Relaxed structures: HfZrSi2O8

One point defect at a time was put into HfZrSi2O8: Si vacancy (site 2 of 2); H interstitial. The perfect cell has 36 atoms. Its lattice was held, and the atoms relaxed.

HfZrSi2O8 (I-4m2), relaxed in r2SCAN:
{"group": "I-4m2", "cell": {"a": 6.603, "c": 5.98}, "sites": [["Hf", "2a", 0, 0, 0], ["O", "8i", 0, 0.1836, 0.6804], ["O", "8i", 0, 0.315, 0.0712], ["Si", "2b", 0, 0, 0.5], ["Si", "2c", 0, 0.5, 0.25], ["Zr", "2d", 0, 0.5, 0.75]]}

A neutral Si vacancy (site 2 of 2) in HfZrSi2O8 (I-4m2), 36-atom cell, spin-polarized, relaxed in r2SCAN:
{"group": "I-4m2", "cell": {"a": 6.603, "c": 17.94}, "sites": [["Hf", "2d", 0, 0.5, 0.75], ["Hf", "4f", 0, 0.5, 0.081], ["O", "8i", 0, 0.1837, 0.435], ["O", "8i", 0, 0.1849, 0.1067], ["O", "8i", 0, 0.1856, 0.7741], ["O", "8i", 0, 0.3163, 0.3105], ["O", "8i", 0, 0.3168, 0.9771], ["O", "8i", 0, 0.3173, 0.6436], ["Si", "2c", 0, 0.5, 0.25], ["Si", "4e", 0, 0, 0.1667], ["Si", "4f", 0, 0.5, 0.5833], ["Zr", "2a", 0, 0, 0], ["Zr", "4e", 0, 0, 0.3352]]}

A neutral H interstitial in HfZrSi2O8 (I-4m2), 36-atom cell, spin-polarized, relaxed in r2SCAN:
37
Lattice="-4.6689 0 -4.6689 -4.6689 0 4.6689 0 8.9702 -4.6689" pbc="T T T"
O -6.05 6.444 -6.168
O -5.365 4.146 -5.613
O -3.745 7.916 -5.5
Si -4.574 3.077 -4.722
Hf -4.613 6.041 -4.668
Hf -9.266 8.909 -4.707
O -5.772 2.093 -4.059
O -8.433 7.063 -3.816
O -5.487 7.908 -3.824
O -3.805 4.06 -3.731
O -3.242 0.474 -3.16
O -6.108 5.559 -3.233
O -3.131 6.432 -3.206
O -1.401 8.586 -3.229
O -7.886 3.459 -3.133
Si -2.249 7.504 -2.364
Zr -6.986 1.513 -2.257
Si -2.286 1.494 -2.346
Si -6.952 4.51 -2.327
Zr -2.261 4.527 -2.336
Zr -6.956 7.477 -2.331
O -1.388 0.42 -1.517
O -6.064 3.448 -1.48
O -3.121 8.527 -1.457
O -7.77 5.59 -1.429
O -3.016 2.545 -1.331
O -5.438 7.058 -0.883
O -5.44 1.112 -0.835
O -3.729 4.897 -0.844
O -8.43 1.883 -0.722
Si -4.608 0.028 0.019
H -1.878 2.19 -0.007
Hf -4.641 2.994 0.025
Si -4.601 5.972 -0.013
O -5.487 4.915 0.827
O -3.776 1.103 0.885
O -6.13 2.581 1.455
